Relaxed structures: Sc2MnFeAu8

In Sc2MnFeAu8, every Fe atom was replaced by Ti or Ni. Each began in the structure of Sc2MnFeAu8, and the atoms and the lattice relaxed within its symmetry.

Sc2MnFeAu8 (I4/mmm), spin-polarized, relaxed in r2SCAN+rVV10:
{"group": "I4/mmm", "cell": {"a": 4.877, "c": 17.321}, "sites": [["Au", "4e", 0, 0, 0.1665], ["Au", "4e", 0, 0, 0.3361], ["Au", "8g", 0, 0.5, 0.079], ["Fe", "2b", 0, 0, 0.5], ["Mn", "2a", 0, 0, 0], ["Sc", "4d", 0, 0.5, 0.25]]}

Sc2TiMnAu8 (I4/mmm), spin-polarized, relaxed in PBEsol:
{"group": "I4/mmm", "cell": {"a": 4.888, "c": 17.14}, "sites": [["Au", "4e", 0, 0, 0.1667], ["Au", "4e", 0, 0, 0.335], ["Au", "8g", 0, 0.5, 0.0799], ["Mn", "2a", 0, 0, 0], ["Sc", "4d", 0, 0.5, 0.25], ["Ti", "2b", 0, 0, 0.5]]}

Sc2TiMnAu8 (I4/mmm), spin-polarized, relaxed in r2SCAN+rVV10:
{"group": "I4/mmm", "cell": {"a": 4.913, "c": 17.234}, "sites": [["Au", "4e", 0, 0, 0.1677], ["Au", "4e", 0, 0, 0.3352], ["Au", "8g", 0, 0.5, 0.0798], ["Mn", "2a", 0, 0, 0], ["Sc", "4d", 0, 0.5, 0.25], ["Ti", "2b", 0, 0, 0.5]]}

Sc2MnNiAu8 (I4/mmm), spin-polarized, relaxed in PBEsol:
{"group": "I4/mmm", "cell": {"a": 4.874, "c": 16.89}, "sites": [["Au", "4e", 0, 0, 0.1654], ["Au", "4e", 0, 0, 0.3371], ["Au", "8g", 0, 0.5, 0.0795], ["Mn", "2a", 0, 0, 0], ["Ni", "2b", 0, 0, 0.5], ["Sc", "4d", 0, 0.5, 0.25]]}

Sc2MnNiAu8 (I4/mmm), spin-polarized, relaxed in r2SCAN+rVV10:
{"group": "I4/mmm", "cell": {"a": 4.876, "c": 17.191}, "sites": [["Au", "4e", 0, 0, 0.1661], ["Au", "4e", 0, 0, 0.3373], ["Au", "8g", 0, 0.5, 0.0789], ["Mn", "2a", 0, 0, 0], ["Ni", "2b", 0, 0, 0.5], ["Sc", "4d", 0, 0.5, 0.25]]}

Sc2MnNiAu8 (I4/mmm), spin-polarized, relaxed in HSE06:
{"group": "I4/mmm", "cell": {"a": 4.91, "c": 17.478}, "sites": [["Au", "4e", 0, 0, 0.1668], ["Au", "4e", 0, 0, 0.3357], ["Au", "8g", 0, 0.5, 0.0791], ["Mn", "2a", 0, 0, 0], ["Ni", "2b", 0, 0, 0.5], ["Sc", "4d", 0, 0.5, 0.25]]}
